Relaxed structures: Mg2Sn

One point defect at a time was put into Mg2Sn: Mg vacancy; Sn vacancy. The perfect cell has 24 atoms. Its lattice was held, and the atoms relaxed.

A neutral Mg vacancy in Mg2Sn (Fm-3m), 24-atom cell, relaxed in PBEsol (Quantum ESPRESSO):
{"group": "F-43m", "cell": {"a": 13.472}, "sites": [["Mg", "4a", 0, 0, 0], ["Mg", "4b", 0, 0, 0.5], ["Mg", "4c", 0.25, 0.25, 0.25], ["Mg", "24f", 0, 0, 0.2524], ["Mg", "24g", 0.0044, 0.25, 0.75], ["Sn", "16e", 0.1253, 0.1253, 0.1253], ["Sn", "16e", 0.1263, 0.1263, 0.6263]]}

A neutral Mg vacancy in Mg2Sn (Fm-3m), 24-atom cell, relaxed in LDA (VASP):
{"group": "F-43m", "cell": {"a": 13.385}, "sites": [["Mg", "4a", 0, 0, 0], ["Mg", "4b", 0, 0, 0.5], ["Mg", "4d", 0.25, 0.25, 0.75], ["Mg", "24f", 0, 0, 0.2522], ["Mg", "24g", 0.0047, 0.25, 0.25], ["Sn", "16e", 0.1253, 0.1253, 0.8747], ["Sn", "16e", 0.1261, 0.1261, 0.3739]]}

A neutral Sn vacancy in Mg2Sn (Fm-3m), 24-atom cell, relaxed in PBEsol (Quantum ESPRESSO):
{"group": "Fm-3m", "cell": {"a": 13.472}, "sites": [["Mg", "32f", 0.1206, 0.1206, 0.1206], ["Mg", "32f", 0.1254, 0.1254, 0.3746], ["Sn", "4b", 0, 0, 0.5], ["Sn", "24d", 0, 0.25, 0.25]]}

A neutral Sn vacancy in Mg2Sn (Fm-3m), 24-atom cell, relaxed in LDA (VASP):
{"group": "Fm-3m", "cell": {"a": 13.385}, "sites": [["Mg", "32f", 0.1206, 0.1206, 0.1206], ["Mg", "32f", 0.1254, 0.1254, 0.3746], ["Sn", "4b", 0, 0, 0.5], ["Sn", "24d", 0, 0.25, 0.25]]}
